Relaxed structures: B3P2Sb

Biaxial strain was applied to B3P2Sb in the (0001) plane. Positive strain is tensile. Indices refer to the conventional cell of the ordered crystal (P3m1). The atoms and the rest of the lattice relaxed, so that the only stress is the imposed one.

B3P2Sb (P3m1), relaxed in AM05 (VASP):
{"group": "P3m1", "cell": {"a": 3.369, "c": 8.293}, "sites": [["B", "1a", 0, 0, 0.3094], ["B", "1b", "1/3", "2/3", 0.0003], ["B", "1c", "2/3", "1/3", 0.6941], ["P", "1b", "1/3", "2/3", 0.2367], ["P", "1c", "2/3", "1/3", 0.925], ["Sb", "1a", 0, 0, 0.5846]]}

B3P2Sb (P3m1), relaxed in revTPSS (VASP):
{"group": "P3m1", "cell": {"a": 3.374, "c": 8.32}, "sites": [["B", "1a", 0, 0, 0.3091], ["B", "1b", "1/3", "2/3", 0.0003], ["B", "1c", "2/3", "1/3", 0.6945], ["P", "1b", "1/3", "2/3", 0.2366], ["P", "1c", "2/3", "1/3", 0.9249], ["Sb", "1a", 0, 0, 0.5846]]}

B3P2Sb (P3m1), -1.5% biaxial strain in the (0001) plane, relaxed in r2SCAN (VASP):
{"group": "P3m1", "cell": {"a": 3.332, "c": 8.348}, "sites": [["B", "1a", 0, 0, 0.3095], ["B", "1b", "1/3", "2/3", 0.0006], ["B", "1c", "2/3", "1/3", 0.6952], ["P", "1b", "1/3", "2/3", 0.236], ["P", "1c", "2/3", "1/3", 0.9242], ["Sb", "1a", 0, 0, 0.5845]]}

B3P2Sb (P3m1), -1.5% biaxial strain in the (0001) plane, relaxed in PBEsol (Quantum ESPRESSO):
{"group": "P3m1", "cell": {"a": 3.318, "c": 8.318}, "sites": [["B", "1a", 0, 0, 0.3098], ["B", "1b", "1/3", "2/3", 0.0006], ["B", "1c", "2/3", "1/3", 0.695], ["P", "1b", "1/3", "2/3", 0.2363], ["P", "1c", "2/3", "1/3", 0.9247], ["Sb", "1a", 0, 0, 0.5836]]}

B3P2Sb (P3m1), -1.5% biaxial strain in the (0001) plane, relaxed in AM05 (VASP):
{"group": "P3m1", "cell": {"a": 3.318, "c": 8.325}, "sites": [["B", "1a", 0, 0, 0.3094], ["B", "1b", "1/3", "2/3", 0.0007], ["B", "1c", "2/3", "1/3", 0.6956], ["P", "1b", "1/3", "2/3", 0.2362], ["P", "1c", "2/3", "1/3", 0.9248], ["Sb", "1a", 0, 0, 0.5834]]}

B3P2Sb (P3m1), -1.5% biaxial strain in the (0001) plane, relaxed in revTPSS (VASP):
{"group": "P3m1", "cell": {"a": 3.324, "c": 8.355}, "sites": [["B", "1a", 0, 0, 0.3089], ["B", "1b", "1/3", "2/3", 0.0008], ["B", "1c", "2/3", "1/3", 0.6963], ["P", "1b", "1/3", "2/3", 0.236], ["P", "1c", "2/3", "1/3", 0.9249], ["Sb", "1a", 0, 0, 0.5831]]}

B3P2Sb (P3m1), -0.75% biaxial strain in the (0001) plane, relaxed in r2SCAN (VASP):
{"group": "P3m1", "cell": {"a": 3.357, "c": 8.334}, "sites": [["B", "1a", 0, 0, 0.3095], ["B", "1b", "1/3", "2/3", 0.0005], ["B", "1c", "2/3", "1/3", 0.6944], ["P", "1b", "1/3", "2/3", 0.2362], ["P", "1c", "2/3", "1/3", 0.9243], ["Sb", "1a", 0, 0, 0.5851]]}

B3P2Sb (P3m1), -0.75% biaxial strain in the (0001) plane, relaxed in PBEsol (Quantum ESPRESSO):
{"group": "P3m1", "cell": {"a": 3.343, "c": 8.301}, "sites": [["B", "1a", 0, 0, 0.3098], ["B", "1b", "1/3", "2/3", 0.0004], ["B", "1c", "2/3", "1/3", 0.6942], ["P", "1b", "1/3", "2/3", 0.2366], ["P", "1c", "2/3", "1/3", 0.9248], ["Sb", "1a", 0, 0, 0.5842]]}

B3P2Sb (P3m1), -0.75% biaxial strain in the (0001) plane, relaxed in AM05 (VASP):
{"group": "P3m1", "cell": {"a": 3.343, "c": 8.309}, "sites": [["B", "1a", 0, 0, 0.3094], ["B", "1b", "1/3", "2/3", 0.0004], ["B", "1c", "2/3", "1/3", 0.6948], ["P", "1b", "1/3", "2/3", 0.2364], ["P", "1c", "2/3", "1/3", 0.9249], ["Sb", "1a", 0, 0, 0.584]]}

B3P2Sb (P3m1), -0.75% biaxial strain in the (0001) plane, relaxed in revTPSS (VASP):
{"group": "P3m1", "cell": {"a": 3.349, "c": 8.336}, "sites": [["B", "1a", 0, 0, 0.309], ["B", "1b", "1/3", "2/3", 0.0005], ["B", "1c", "2/3", "1/3", 0.6953], ["P", "1b", "1/3", "2/3", 0.2363], ["P", "1c", "2/3", "1/3", 0.9248], ["Sb", "1a", 0, 0, 0.5839]]}

B3P2Sb (P3m1), +0.75% biaxial strain in the (0001) plane, relaxed in r2SCAN (VASP):
{"group": "P3m1", "cell": {"a": 3.408, "c": 8.307}, "sites": [["B", "1a", 0, 0, 0.3097], ["B", "1b", "1/3", "2/3", 0.0003], ["B", "1c", "2/3", "1/3", 0.693], ["P", "1b", "1/3", "2/3", 0.2367], ["P", "1c", "2/3", "1/3", 0.9243], ["Sb", "1a", 0, 0, 0.5861]]}

B3P2Sb (P3m1), +0.75% biaxial strain in the (0001) plane, relaxed in PBEsol (Quantum ESPRESSO):
{"group": "P3m1", "cell": {"a": 3.394, "c": 8.271}, "sites": [["B", "1a", 0, 0, 0.3098], ["B", "1b", "1/3", "2/3", 0.0001], ["B", "1c", "2/3", "1/3", 0.6928], ["P", "1b", "1/3", "2/3", 0.2371], ["P", "1c", "2/3", "1/3", 0.9249], ["Sb", "1a", 0, 0, 0.5853]]}

B3P2Sb (P3m1), +0.75% biaxial strain in the (0001) plane, relaxed in AM05 (VASP):
{"group": "P3m1", "cell": {"a": 3.394, "c": 8.278}, "sites": [["B", "1a", 0, 0, 0.3094], ["B", "1b", "1/3", "2/3", 0.0001], ["B", "1c", "2/3", "1/3", 0.6933], ["P", "1b", "1/3", "2/3", 0.237], ["P", "1c", "2/3", "1/3", 0.925], ["Sb", "1a", 0, 0, 0.5852]]}

B3P2Sb (P3m1), +0.75% biaxial strain in the (0001) plane, relaxed in revTPSS (VASP):
{"group": "P3m1", "cell": {"a": 3.4, "c": 8.305}, "sites": [["B", "1a", 0, 0, 0.3092], ["B", "1b", "1/3", "2/3", 0.0002], ["B", "1c", "2/3", "1/3", 0.6937], ["P", "1b", "1/3", "2/3", 0.2369], ["P", "1c", "2/3", "1/3", 0.9249], ["Sb", "1a", 0, 0, 0.5851]]}

B3P2Sb (P3m1), +1.5% biaxial strain in the (0001) plane, relaxed in r2SCAN (VASP):
{"group": "P3m1", "cell": {"a": 3.434, "c": 8.294}, "sites": [["B", "1a", 0, 0, 0.3098], ["B", "1b", "1/3", "2/3", 0.0002], ["B", "1c", "2/3", "1/3", 0.6923], ["P", "1b", "1/3", "2/3", 0.2369], ["P", "1c", "2/3", "1/3", 0.9243], ["Sb", "1a", 0, 0, 0.5866]]}

B3P2Sb (P3m1), +1.5% biaxial strain in the (0001) plane, relaxed in PBEsol (Quantum ESPRESSO):
{"group": "P3m1", "cell": {"a": 3.419, "c": 8.256}, "sites": [["B", "1a", 0, 0, 0.3098], ["B", "1b", "1/3", "2/3", 0.9999], ["B", "1c", "2/3", "1/3", 0.6921], ["P", "1b", "1/3", "2/3", 0.2373], ["P", "1c", "2/3", "1/3", 0.925], ["Sb", "1a", 0, 0, 0.5859]]}

B3P2Sb (P3m1), +1.5% biaxial strain in the (0001) plane, relaxed in AM05 (VASP):
{"group": "P3m1", "cell": {"a": 3.419, "c": 8.264}, "sites": [["B", "1a", 0, 0, 0.3095], ["B", "1b", "1/3", "2/3", 0.9999], ["B", "1c", "2/3", "1/3", 0.6926], ["P", "1b", "1/3", "2/3", 0.2372], ["P", "1c", "2/3", "1/3", 0.9251], ["Sb", "1a", 0, 0, 0.5858]]}

B3P2Sb (P3m1), +1.5% biaxial strain in the (0001) plane, relaxed in revTPSS (VASP):
{"group": "P3m1", "cell": {"a": 3.425, "c": 8.291}, "sites": [["B", "1a", 0, 0, 0.3093], ["B", "1b", "1/3", "2/3", 0], ["B", "1c", "2/3", "1/3", 0.693], ["P", "1b", "1/3", "2/3", 0.2371], ["P", "1c", "2/3", "1/3", 0.9249], ["Sb", "1a", 0, 0, 0.5857]]}

B3P2Sb (P3m1), +1.5% biaxial strain in the (0001) plane, other dimensions held, relaxed in r2SCAN (VASP):
{"group": "P3m1", "cell": {"a": 3.434, "c": 8.321}, "sites": [["B", "1a", 0, 0, 0.3098], ["B", "1b", "1/3", "2/3", 0.0002], ["B", "1c", "2/3", "1/3", 0.6925], ["P", "1b", "1/3", "2/3", 0.2367], ["P", "1c", "2/3", "1/3", 0.9242], ["Sb", "1a", 0, 0, 0.5866]]}

B3P2Sb (P3m1), +1.5% biaxial strain in the (0001) plane, other dimensions held, relaxed in PBEsol (Quantum ESPRESSO):
{"group": "P3m1", "cell": {"a": 3.419, "c": 8.286}, "sites": [["B", "1a", 0, 0, 0.3099], ["B", "1b", "1/3", "2/3", 0], ["B", "1c", "2/3", "1/3", 0.6923], ["P", "1b", "1/3", "2/3", 0.2372], ["P", "1c", "2/3", "1/3", 0.9248], ["Sb", "1a", 0, 0, 0.5858]]}

B3P2Sb (P3m1), +1.5% biaxial strain in the (0001) plane, other dimensions held, relaxed in AM05 (VASP):
{"group": "P3m1", "cell": {"a": 3.419, "c": 8.293}, "sites": [["B", "1a", 0, 0, 0.3095], ["B", "1b", "1/3", "2/3", 0], ["B", "1c", "2/3", "1/3", 0.6928], ["P", "1b", "1/3", "2/3", 0.2371], ["P", "1c", "2/3", "1/3", 0.9249], ["Sb", "1a", 0, 0, 0.5857]]}

B3P2Sb (P3m1), +1.5% biaxial strain in the (0001) plane, other dimensions held, relaxed in revTPSS (VASP):
{"group": "P3m1", "cell": {"a": 3.425, "c": 8.32}, "sites": [["B", "1a", 0, 0, 0.3093], ["B", "1b", "1/3", "2/3", 0.0001], ["B", "1c", "2/3", "1/3", 0.6932], ["P", "1b", "1/3", "2/3", 0.2369], ["P", "1c", "2/3", "1/3", 0.9248], ["Sb", "1a", 0, 0, 0.5857]]}
